Crystal record: HfNbB2 (R-3m)

HfNbB2 was built from HfNbC2 (R-3m; itself made from HfC by substitution) by replacing C by B.

Structure relaxed by PBEsol in a DFT program. Relaxed separately: the machine-learned potential SevenNet-0.

Computing times, on virtual CPUs of a shared Intel Xeon (Granite Rapids) server
Method | k-points | One run
PBEsol | 13×13×13 | 53 s on 1 CPU
r2SCAN | 13×13×13 | 56 s on 1 CPU
SevenNet-0 | n/a | under 1 s on 1 CPU
One run is the wall time to compute the 4-atom cell from scratch, at fixed geometry with those k-points, plus any analysis of its bands, orbitals and charges, which differs between methods.

The plasma energy is the unscreened one, from the bands' slopes on the Fermi surface, which was sampled on a fine grid of its own, and not on the k-mesh. It is not the plasmon's energy, which is shifted by transitions between bands. Among metals that have been measured, Drude fits to optical data mostly come within 10% of such values for simple and noble metals. They are up to about 40% lower for transition metals and their compounds, and lower still for strongly correlated ones. The mean over directions is a root mean square. Spin-orbit coupling can matter with Hf: in tests on metals with 5d elements, it lowered the plasma energy by 5% typically and 17% at most. The resistivity is only the part that phonons cause in a perfect, ordered crystal, by the Boltzmann equation with harmonic phonons and no thermal expansion. In tests, half of 39 compounds measured 1.2 to 2 times PBEsol's, in part from their defects. A third measured more, carbides often several times as much, and a few somewhat less. Spin-orbit coupling is left out, and can matter with Hf: in tests with Ta, W, Re, Ir and Pt, leaving it out put the resistivity 4 to 36% low. The mean over directions is the inverse of the mean conductivity, and is near a polycrystal's value.

The crystal is trigonal (R-3m). Its primitive cell in extended XYZ format, in Å:
4
Lattice="3.2975 0 0 -1.6488 -2.8557 0 0 1.9038 -5.4258" pbc="T T T"
B 1.649 -0.952 -1.425
B 0 0 -4.001
Nb 1.649 0.952 -2.713
Hf 0 0 0

Method | Formation energy (eV/atom) | Volume per atom (Å³) | Resistivity from phonons at 300 K (mean over directions), in μΩ cm | Drude plasma energy (mean over directions), in eV
PBEsol | −0.564 | 12.77 | 8.2 | 6.07
SevenNet-0 | −0.537 | 13.38 | n/a | n/a

It has no band gap in PBEsol, and the states at the Fermi level are mainly B p, Hf d and Nb d.

At 0 K, PBEsol finds no imaginary vibration in a supercell of 108 atoms.